Orthorhombic CaAlSi from first principles

The starting structure is a calculated one from the Alexandria database (agm002048508).

The geometry is from PBEsol (420 eV cutoff) under symmetry constraints. Values from the hybrid HSE06 follow a separate relaxation.

Computing times, on virtual CPUs of a shared AMD EPYC server
Method | k-points | One run
PBEsol | 10×10×10 | 50 s on 1 CPU
r2SCAN | 10×10×10 | 77 s on 1 CPU
HSE06 | 8×8×8 | 49 s on 4 CPUs
One run is the wall time to compute the 6-atom cell from scratch, at fixed geometry with those k-points, plus any analysis of its bands, orbitals and charges, which differs between methods.

PBEsol: This metal's phonons change too much with the k-mesh or smearing to give. The plasma energy is the unscreened one, from the bands' slopes on the Fermi surface, which was sampled on a fine grid of its own, and not on the k-mesh. It is not the plasmon's energy, which is shifted by transitions between bands. Among metals that have been measured, Drude fits to optical data mostly come within 10% of such values for simple and noble metals. They are up to about 40% lower for transition metals and their compounds, and lower still for strongly correlated ones. The mean over directions is a root mean square. The product ρλ of resistivity and mean free path follows from the Fermi surface alone, which was sampled on a fine grid of its own, and not on the k-mesh. It assumes one mean free path λ for all electrons, and gives neither ρ nor λ by itself. The smaller it is, the less resistivity a thin film's or wire's surfaces add. As a guide to real films it is rough: among metals that have been measured, fits to resistivity against thickness match it for some, and are larger for most, at times tenfold. The mean over directions is a harmonic one. HSE06 tends to make a metal's bands too wide and its moments too large, so a GGA is often nearer to measurement.

Property | Method and value
Formation energy (eV/atom) | PBEsol gives −0.391, HSE06 gives −0.311
Volume per atom (Å³) | PBEsol gives 18.95, HSE06 gives 19.45
Drude plasma energy (mean over directions), in eV | PBEsol gives 4.94
Resistivity times mean free path, ρλ (mean over directions), in 10⁻¹⁶ Ω m² | PBEsol gives 14.8

It has no band gap in PBEsol. It has none in HSE06 either.

A sample of this composition has been made, with a cell that fits P6/mmm (Lorenz et al., 2003).

At 0 K, PBEsol finds an imaginary vibration in a supercell of 48 atoms, which may only come from too few k-points.

The crystal is orthorhombic (Imma). Its primitive cell in extended XYZ format, in Å:
6
Lattice="-2.6908 2.7412 3.8547 2.6908 -2.7412 3.8547 2.6908 2.7412 -3.8547" pbc="T T T"
Al 1.345 -1.371 1.927
Al 1.345 1.371 -1.927
Si 0 2.741 0
Si 0 0 0
Ca 2.691 1.371 0.951
Ca 0 1.371 2.904